Relaxed structures: WTiN2

Films of WTiN2 with (10-10) faces were cut to different thicknesses. Each has the bulk's composition, and bare surfaces. The in-plane lattice was held at the bulk's, and all atoms relaxed.

The (10-10) surface of WTiN2 (P-3m1), 4.9 Å film, relaxed in PBEsol (VASP):
8
Lattice="2.8287 0 0 0 5.5922 0 0 0 17.083" pbc="T T F"
N 0 1.389 6.718
Ti 1.414 2.649 7.233
W 1.414 0.007 7.443
N 0 4.102 7.938
N 1.414 1.49 9.145
W 0 5.585 9.64
Ti 0 2.943 9.85
N 1.414 4.203 10.365

The (10-10) surface of WTiN2 (P-3m1), 7.3 Å film, relaxed in PBEsol (VASP):
12
Lattice="2.8287 0 0 0 5.5922 0 0 0 19.5328" pbc="T T F"
N 0 1.342 6.708
Ti 1.414 2.64 7.241
W 1.414 0.007 7.448
N 0 4.118 8.032
N 1.414 1.471 8.975
W 0 0 9.766
Ti 0 2.796 9.766
N 1.414 4.121 10.558
N 0 1.474 11.5
W 1.414 5.585 12.085
Ti 1.414 2.952 12.291
N 0 4.251 12.825

The (10-10) surface of WTiN2 (P-3m1), 9.8 Å film, relaxed in PBEsol (VASP):
16
Lattice="2.8287 0 0 0 5.5922 0 0 0 21.9826" pbc="T T F"
N 0 0.21 6.835
Ti 1.414 1.641 7.199
N 0 3.051 7.188
W 1.414 4.484 7.518
N 1.414 1.405 9.125
Ti 0 2.835 9.53
W 0 5.589 9.878
N 1.414 4.107 10.552
N 0 1.486 11.431
W 1.414 0.003 12.104
Ti 1.414 2.757 12.453
N 0 4.187 12.858
W 0 1.108 14.465
N 1.414 2.542 14.794
Ti 0 3.951 14.783
N 1.414 5.382 15.148
